ZnCdHg2S4 (I-4)

This crystal was derived from BeHgS2 (I-42d) by replacing Be by Cd, then replacing 50% of the Cd by Zn in an ordered pattern.

HSE06: hybrid DFT (our DFT code), gave the structure
G0W0@HSE06: many-body GW (VASP), at the HSE06 geometry
r2SCAN: meta-GGA DFT (our DFT code), relaxed for itself

Computing times, on virtual CPUs of a shared AMD EPYC server
Method | k-points | One run
HSE06 (our DFT code) | 6×6×6 | 74 s on 6 CPUs
r2SCAN (our DFT code) | 6×6×6 | 1.7 min on 1 CPU
GLLB-SC (GPAW) | 6×6×6 | not given
TASK (VASP) | 6×6×6 | not given
CAM-B3LYP (our DFT code) | 3×3×3 | 76 s on 1 CPU
G0W0@HSE06 (VASP) | 3×3×3 | not given
evGW0@r2SCAN (VASP) | 3×3×3 | not given
One run is the wall time to compute the 8-atom cell from scratch, at fixed geometry with those k-points, plus any analysis of its bands, orbitals and charges, which differs between methods. Semilocal runs correct the energies, forces and stresses of CAM-B3LYP (our DFT code) for a coarse k-mesh, and a single run's time leaves them out.

The G0W0@HSE06 gap is rough, as its basis and k-mesh aren't fully converged. Spin-orbit coupling is left out of the properties listed below, though the crystal holds Hg. The formation energy's elemental references include the S8 molecule.

data_ZnCdHg2S4
_symmetry_space_group_name_H-M 'I-4'
_symmetry_Int_Tables_number 82
_cell_length_a 5.785
_cell_length_b 5.785
_cell_length_c 11.558
_cell_angle_alpha 90
_cell_angle_beta 90
_cell_angle_gamma 90
loop_
_atom_site_label
_atom_site_fract_x
_atom_site_fract_y
_atom_site_fract_z
Zn1 0.5 0 0.25
Cd1 0 0 0.5
S1 0.264 0.2336 0.3688
Hg1 0 0.5 0.25
Hg2 0 0 0

Band gap (eV): HSE06 gives 1.41, G0W0@HSE06 gives 1.60, r2SCAN gives 0.81
Formation energy (eV/atom): HSE06 gives −0.557, r2SCAN gives −0.563
Volume per atom (Å³): HSE06 gives 24.18, r2SCAN gives 24.06
Harmonic-mean electron mass (m_e): r2SCAN gives 0.094

In HSE06 the gap is direct. The self-consistent evGW0@r2SCAN in the program VASP gives a band gap of 1.40 eV. CAM-B3LYP typically makes a semiconductor's gap 2.5 eV too wide. The hybrid CAM-B3LYP in our DFT code disagrees on the band gap, giving 3.91 eV. All-electron LDA in the program FLEUR disagrees on the band gap, giving 0.20 eV.

At 0 K, HSE06 finds no imaginary vibration at the zone centre.